Relaxed structures: CeSeCl

Superlattices of CeSeCl and CeSeBr were built with (100) interfaces. Each has n planes of Cl and then n of Br, and n was varied. Each stands free: its atoms and lattice relaxed, so the two kinds of layer share one in-plane lattice. The two pure crystals are given unstrained, in the same structure.

CeSeCl (P4/nmm), spin-polarized, relaxed in r2SCAN (VASP):
{"group": "P4/nmm", "origin": 2, "cell": {"a": 4.352, "c": 7.822}, "sites": [["Ce", "2c", 0.25, 0.25, 0.7408], ["Cl", "2a", 0.25, 0.75, 0], ["Se", "2c", 0.25, 0.25, 0.3593]]}

Ce2Se2BrCl (P-4m2), 1 + 1 superlattice, spin-polarized, relaxed in r2SCAN (VASP):
{"group": "P-4m2", "cell": {"a": 4.425, "c": 7.908}, "sites": [["Br", "1a", 0, 0, 0], ["Ce", "2g", 0, 0.5, 0.2655], ["Cl", "1b", 0.5, 0.5, 0], ["Se", "2g", 0, 0.5, 0.64]]}

CeSeBr (P4/nmm), spin-polarized, relaxed in r2SCAN (VASP):
{"group": "P4/nmm", "origin": 2, "cell": {"a": 4.507, "c": 7.958}, "sites": [["Br", "2a", 0.25, 0.75, 0], ["Ce", "2c", 0.25, 0.25, 0.7296], ["Se", "2c", 0.25, 0.25, 0.3607]]}
